Relaxed structures: LiBS2

In LiBS2, a fraction x of the Li atoms was replaced by Ag. Every composition used one cell of 8 atoms with 2 of these sites, and the atoms and the lattice relaxed.

LiBS2 (I-42d), relaxed in LAK (VASP):
{"group": "I-42d", "cell": {"a": 5.359, "c": 8.332}, "sites": [["B", "4b", 0, 0, 0.5], ["Li", "4a", 0, 0, 0], ["S", "8d", 0.1779, 0.75, 0.625]]}

LiBS2 (I-42d), relaxed in r2SCANh (VASP):
{"group": "I-42d", "cell": {"a": 5.359, "c": 8.161}, "sites": [["B", "4b", 0, 0, 0.5], ["Li", "4a", 0, 0, 0], ["S", "8d", 0.1773, 0.75, 0.625]]}

LiAgB2S4 (I-4), relaxed in LDA (Quantum ESPRESSO):
{"group": "I-4", "cell": {"a": 5.292, "c": 8.405}, "sites": [["Ag", "2c", 0, 0.5, 0.25], ["B", "2b", 0, 0, 0.5], ["B", "2d", 0, 0.5, 0.75], ["Li", "2a", 0, 0, 0], ["S", "8g", 0.1736, 0.7443, 0.6204]]}

LiAgB2S4 (I-4), relaxed in rMS-RPBEl (VASP):
{"group": "I-4", "cell": {"a": 5.441, "c": 8.513}, "sites": [["Ag", "2c", 0, 0.5, 0.25], ["B", "2b", 0, 0, 0.5], ["B", "2d", 0, 0.5, 0.75], ["Li", "2a", 0, 0, 0], ["S", "8g", 0.1678, 0.7452, 0.6212]]}

LiAgB2S4 (I-4), relaxed in LAK (VASP):
{"group": "I-4", "cell": {"a": 5.495, "c": 8.47}, "sites": [["Ag", "2c", 0, 0.5, 0.25], ["B", "2b", 0, 0, 0.5], ["B", "2d", 0, 0.5, 0.75], ["Li", "2a", 0, 0, 0], ["S", "8g", 0.1646, 0.7432, 0.6201]]}

LiAgB2S4 (I-4), relaxed in r2SCANh (VASP):
{"group": "I-4", "cell": {"a": 5.425, "c": 8.38}, "sites": [["Ag", "2c", 0, 0.5, 0.25], ["B", "2b", 0, 0, 0.5], ["B", "2d", 0, 0.5, 0.75], ["Li", "2a", 0, 0, 0], ["S", "8g", 0.1678, 0.7443, 0.6206]]}

AgBS2 (I-42d), relaxed in HSE06 (our DFT code):
{"group": "I-42d", "cell": {"a": 5.492, "c": 8.548}, "sites": [["Ag", "4a", 0, 0, 0], ["B", "4b", 0, 0, 0.5], ["S", "8d", 0.1588, 0.75, 0.625]]}

AgBS2 (I-42d), relaxed in rMS-RPBEl (VASP):
{"group": "I-42d", "cell": {"a": 5.492, "c": 8.658}, "sites": [["Ag", "4a", 0, 0, 0], ["B", "4b", 0, 0, 0.5], ["S", "8d", 0.1608, 0.75, 0.625]]}

AgBS2 (I-42d), relaxed in LAK (VASP):
{"group": "I-42d", "cell": {"a": 5.616, "c": 8.535}, "sites": [["Ag", "4a", 0, 0, 0], ["B", "4b", 0, 0, 0.5], ["S", "8d", 0.1539, 0.75, 0.625]]}

AgBS2 (I-42d), relaxed in r2SCANh (VASP):
{"group": "I-42d", "cell": {"a": 5.495, "c": 8.508}, "sites": [["Ag", "4a", 0, 0, 0], ["B", "4b", 0, 0, 0.5], ["S", "8d", 0.1595, 0.75, 0.625]]}
